Relaxed structures: KInTe2

Films of KInTe2 with (101) faces were cut to different thicknesses. Each has the bulk's composition, and bare surfaces. Indices refer to the conventional cell of the ordered crystal (I4/mcm). The in-plane lattice was held at the bulk's, and all atoms relaxed.

The (101) surface of KInTe2 (I4/mcm), 5.5 Å film, relaxed in PBEsol (GPAW):
8
Lattice="7.041 -0.0003 0 -1.8679 6.7887 0 0 0 16.5625" pbc="T T F"
Te 2.841 5.342 6.244
K -0.689 6.18 6.379
Te -0.609 2.615 7.535
In 3.886 3.599 8.158
In 5.023 0.342 8.405
Te 2.476 1.327 9.027
K 0.688 4.551 10.184
Te 4.199 5.389 10.319

The (101) surface of KInTe2 (I4/mcm), 8.3 Å film, relaxed in PBEsol (GPAW):
12
Lattice="7.041 -0.0003 0 -1.8679 6.7887 0 0 0 19.3342" pbc="T T F"
Te 2.495 5.315 6.356
K -1.108 6.091 6.63
Te 6.26 2.427 7.364
In 3.586 3.146 7.365
Te 2.508 1.413 9.264
In 5.279 1.117 9.667
K 0.927 4.645 9.667
Te 4.432 5.312 10.071
In 0.644 0.022 11.969
Te 6.282 2.41 11.97
K 2.861 3.067 12.704
Te 1.157 6.335 12.978

The (101) surface of KInTe2 (I4/mcm), 11.1 Å film, relaxed in PBEsol (GPAW):
16
Lattice="7.041 -0.0003 0 -1.8679 6.7887 0 0 0 22.1059" pbc="T T F"
Te 2.581 5.441 6.345
K -1.023 6.255 6.592
Te -0.69 2.588 7.34
In 3.683 3.327 7.453
Te 2.583 1.51 9.244
In 5.388 1.221 9.603
K 0.948 4.771 9.613
Te 4.516 5.443 10.083
Te 6.26 2.441 12.023
K 2.787 3.113 12.493
In -1.653 6.664 12.503
Te 1.152 6.374 12.862
In 0.052 4.557 14.653
Te 4.425 5.297 14.766
K 4.758 1.63 15.513
Te 1.153 2.444 15.76
